Computed properties of ZrGeN2 (R-3m)

This crystal was built from ZrTiN2 (R-3m) by replacing Ti by Ge.

Quantum ESPRESSO relaxed the cell in PBEsol, with GBRV 1.5 ultrasoft PBEsol pseudopotentials, cutoffs of 50 Ry for the orbitals and 400 Ry for the density, and Gaussian smearing of 0.1 eV. A copy was also relaxed with the machine-learned potential MACE-MPA-0.

Computing times, on virtual CPUs of a shared server
Method | k-points | One run
PBEsol (Quantum ESPRESSO) | 13×13×13 | 1.8 min on 2 CPUs
MACE-MPA-0 | n/a | under 1 s on 1 CPU
One run is the wall time to compute the 4-atom cell from scratch, at fixed geometry with those k-points, plus any analysis of its bands, orbitals and charges, which differs between methods.

A machine-learned potential finds that this structure, once disturbed, distorts and gains at least 136 meV per atom.

The crystal is trigonal (R-3m). Its primitive cell in fractional coordinates:
a, b, c = 3.231, 3.231, 5.891 Å; α, β, γ = 105.92°, 90°, 120°
N 0.2381 0.4762 0.7142
N 0.7619 0.5238 0.2858
Ge 0 0 0
Zr 0.5 0 0.5

Zr has 6 N at 2.22 Å; Ge has 6 N at 2.46 Å.

Property | PBEsol | MACE-MPA-0
Formation energy (eV/atom) | −0.697 | −0.482
Volume per atom (Å³) | 12.63 | 13.64
Bulk modulus (GPa) | n/a | 149

It has no band gap in PBEsol.

At 0 K, MACE-MPA-0 finds it unstable, with imaginary vibration at the zone centre (down to 258i cm⁻¹).